Magnetic moments of CsPtNiF5 (Imma)

The starting structure is that of CsPdNiF5 (Imma), with Pd replaced by Pt.

VASP relaxed the atoms and the lattice in PBE+U, with PBE PAW potentials (F, Ni_pv, Cs_sv, Pt), a 520 eV cutoff, Gaussian smearing of 0.05 eV, U = 6.2 eV on Ni d and 5×5×5 k-points along the computed cell's own vectors. r2SCAN was run once at that geometry, with no U, from the same starting spins. The spins are collinear and spin–orbit coupling is left out, so no moment has an orbital part. An atom's moment is the part within a sphere round it, so the atoms' moments needn't add up to the cell's. In a test, such moments on V to Ni lay typically 0.2 to 0.4 μB from measured ordered moments. In a test, a search of spin orders like the one below ended with antiparallel spins for three in four known antiferromagnets, and with parallel ones for seven in eight ferromagnets.

Computing times, on virtual CPUs of a shared Intel Xeon server
Method | k-points | Work | Runs | Total CPU time
PBE+U (VASP) | 5×5×5 | 1 cell of 16 atoms, relaxed | 7 | 4.2 h
r2SCAN (VASP) | 5×5×5 | 1 cell of 16 atoms, fixed geometry | 1 | 2.6 h
A total includes any relaxation, mostly from another method's geometry, and further runs for band edges, spin states, other properties or references, whose cells and meshes can differ.

The PBE+U formation energy is against the pure elements, each relaxed by the same method but with no U on Ni. It includes the fitted corrections of Wang et al. (2021) that the Materials Project uses: −0.462 eV for each F and −2.541 eV for each Ni. In a test on known compounds, such values lay typically 0.05 eV per atom from measured enthalpies, and over 0.18 in one case of ten. It doesn't show whether the crystal is stable against other compounds.

Net spin moment of the 16-atom cell: PBE+U gives 0.00 μB, r2SCAN gives 0.00 μB
Formation energy: PBE+U gives −2.177 eV/atom
Volume: PBE+U gives 17.05 Å³ per atom

In PBE+U the state given has antiparallel spins that cancel, and a gap at the computed k-points. Its spins started with sizes of 3 μB on Ni. The crystal was first relaxed from a start with parallel spins, and one other pattern of signs was then tried at that geometry. That lay 5 meV per atom of Ni below the first state, so it was relaxed in its turn and is the one given. The first had parallel spins, with a net moment of 4.00 μB for this cell. So small a difference leaves the true order open. The relaxation kept the symmetry of the atoms and their starting spins. Any distortions of under 0.02 Å were then averaged out.

The crystal is orthorhombic (Imma). Its 16-atom cell in fractional coordinates:
a, b, c = 7.366, 7.366, 7.366 Å; α, β, γ = 125.56°, 118.09°, 86.99°
F 0.9404 0.6536 0.8336
F 0.0596 0.8933 0.7132
F 0.68 0.3464 0.7868
F 0.32 0.1067 0.6664
F 0.0596 0.3464 0.1664
F 0.9404 0.1067 0.2868
F 0.3177 0.0677 0.25
F 0.6823 0.9323 0.75
F 0.68 0.8933 0.3336
F 0.32 0.6536 0.2132
Ni 0.5 0 0.5
Ni 0 0 0
Cs 0.3684 0.6184 0.75
Cs 0.6316 0.3816 0.25
Pt 0 0 0.5
Pt 0 0.5 0

Spin moments in μB, in the same order of atoms:
PBE+U: −0.02 −0.02 0.02 0.02 −0.02 −0.02 0.00 0.00 0.02 0.02 1.83 −1.83 0.00 0.00 0.00 0.00
r2SCAN: −0.03 −0.03 0.03 0.03 −0.03 −0.03 0.00 0.00 0.03 0.03 1.74 −1.74 0.00 0.00 0.00 0.00